Relaxed structures: Au4In2Sb

Films of Au4In2Sb were cut with (0001) or (10-11) faces. Each has the bulk's composition, and bare surfaces. Indices refer to the conventional cell of the ordered crystal (R-3m). The in-plane lattice was held at the bulk's, and all atoms relaxed.

Au4In2Sb (R-3m), relaxed in r2SCAN:
{"group": "R-3m", "cell": {"a": 3.747, "c": 38.283}, "sites": [["Au", "6c", 0, 0, 0.1433], ["Au", "6c", 0, 0, 0.3819], ["In", "6c", 0, 0, 0.2363], ["Sb", "3a", 0, 0, 0]]}

Au4In2Sb (R-3m), relaxed in PBEsol:
{"group": "R-3m", "cell": {"a": 3.619, "c": 39.428}, "sites": [["Au", "6c", 0, 0, 0.1437], ["Au", "6c", 0, 0, 0.3821], ["In", "6c", 0, 0, 0.2362], ["Sb", "3a", 0, 0, 0]]}

The (0001) surface of Au4In2Sb (R-3m), 13.2 Å film, relaxed in r2SCAN:
7
Lattice="3.7489 0 0 -1.8745 3.2467 0 0 0 24.383" pbc="T T F"
Au 0 2.164 6.79
In 0 0 8.487
Au 1.874 1.082 10.338
Sb 0 2.164 12.192
Au 0 0 14.045
In 1.874 1.082 15.896
Au 0 2.164 17.593

The (0001) surface of Au4In2Sb (R-3m), 13.2 Å film, relaxed in PBEsol:
7
Lattice="3.6191 0 0 -1.8095 3.1342 0 0 0 24.383" pbc="T T F"
Au 0 2.089 6.61
In 0 0 8.373
Au 1.81 1.045 10.263
Sb 0 2.089 12.192
Au 0 0 14.12
In 1.81 1.045 16.011
Au 0 2.089 17.773

The (10-11) surface of Au4In2Sb (R-3m), 9.3 Å film, relaxed in r2SCAN:
21
Lattice="12.9327 -0.132 0 -0.5055 3.7147 0 0 0 21.6058" pbc="T T F"
In 3.746 0.51 6.841
Au 9.49 3.183 7.163
Au 7.667 1.043 7.359
Sb 11.722 1.595 7.542
Au 5.375 2.623 7.77
Au 1.22 0.166 8.269
In 2.757 2.267 9.421
In 7.855 2.961 9.453
Au 5.209 0.709 9.935
Au 10.27 1.397 9.904
Sb 11.958 3.519 10.803
Au 1.218 2.057 11.702
Au 6.279 2.746 11.671
In 3.633 0.494 12.153
In 8.731 1.188 12.185
Au 10.269 3.289 13.336
Au 6.113 0.832 13.836
Sb -0.234 1.86 14.063
Au 3.821 2.412 14.246
Au 1.998 0.272 14.443
In 7.742 2.945 14.765

The (10-11) surface of Au4In2Sb (R-3m), 9.3 Å film, relaxed in PBEsol:
21
Lattice="13.3059 -0.0157 0 -0.4879 3.586 0 0 0 21.6058" pbc="T T F"
In 3.904 0.531 6.976
Au 7.983 1.086 7.35
Au 9.848 3.166 7.308
Sb 12.15 1.653 7.627
Au 5.671 2.598 7.782
Au 1.282 0.175 8.356
In 2.889 2.219 9.492
In 8.053 2.922 9.484
Au 5.397 0.734 9.914
Au 10.565 1.438 9.885
Sb 12.334 3.505 10.803
Au 1.285 2.001 11.721
Au 6.454 2.704 11.692
In 3.798 0.517 12.122
In 8.962 1.219 12.114
Au 10.568 3.264 13.25
Au 6.18 0.841 13.824
Sb 13.006 1.77 13.978
Au 2.002 0.272 14.298
Au 3.867 2.352 14.256
In 7.946 2.907 14.63
